Relaxed structures: Sr2Co2O5

In Sr2Co2O5, the spins of the Co atoms were started parallel, alternating in sign from one plane of Co to the next, or absent. Indices refer to the conventional cell of the ordered crystal (P4/mmm). The atoms, the lattice and the sizes of the moments relaxed in each state.

Sr2Co2O5 (P4/mmm), spins ferromagnetic, relaxed in PBE (VASP):
{"group": "P4/mmm", "cell": {"a": 5.539, "c": 3.686}, "sites": [["Co", "1b", 0, 0, 0.5], ["Co", "1d", 0.5, 0.5, 0.5], ["O", "1a", 0, 0, 0], ["O", "4k", 0.2663, 0.2663, 0.5], ["Sr", "2f", 0, 0.5, 0]]}

Sr2Co2O5 (P4/mmm), spins ferromagnetic, relaxed in PBEsol (SIESTA):
{"group": "P4/mmm", "cell": {"a": 5.433, "c": 3.643}, "sites": [["Co", "1b", 0, 0, 0.5], ["Co", "1d", 0.5, 0.5, 0.5], ["O", "1a", 0, 0, 0], ["O", "4k", 0.2636, 0.2636, 0.5], ["Sr", "2f", 0, 0.5, 0]]}

Sr2Co2O5 (P4/mmm), spins alternating (100) planes, relaxed in PBE (VASP):
{"group": "P4/mmm", "cell": {"a": 5.612, "c": 3.632}, "sites": [["Co", "1b", 0, 0, 0.5], ["Co", "1d", 0.5, 0.5, 0.5], ["O", "1a", 0, 0, 0], ["O", "4k", 0.2701, 0.2701, 0.5], ["Sr", "2f", 0, 0.5, 0]]}

Sr2Co2O5 (P4/mmm), spins alternating (100) planes, relaxed in PBEsol (SIESTA):
{"group": "P4/mmm", "cell": {"a": 5.482, "c": 3.605}, "sites": [["Co", "1b", 0, 0, 0.5], ["Co", "1d", 0.5, 0.5, 0.5], ["O", "1a", 0, 0, 0], ["O", "4k", 0.2652, 0.2652, 0.5], ["Sr", "2f", 0, 0.5, 0]]}

Sr2Co2O5 (P4/mmm), no spin, relaxed in PBE (VASP):
{"group": "P4/mmm", "cell": {"a": 5.376, "c": 3.784}, "sites": [["Co", "1b", 0, 0, 0.5], ["Co", "1d", 0.5, 0.5, 0.5], ["O", "1a", 0, 0, 0], ["O", "4k", 0.2574, 0.2574, 0.5], ["Sr", "2f", 0, 0.5, 0]]}

Sr2Co2O5 (P4/mmm), no spin, relaxed in PBEsol (SIESTA):
{"group": "P4/mmm", "cell": {"a": 5.313, "c": 3.707}, "sites": [["Co", "1b", 0, 0, 0.5], ["Co", "1d", 0.5, 0.5, 0.5], ["O", "1a", 0, 0, 0], ["O", "4k", 0.257, 0.257, 0.5], ["Sr", "2f", 0, 0.5, 0]]}
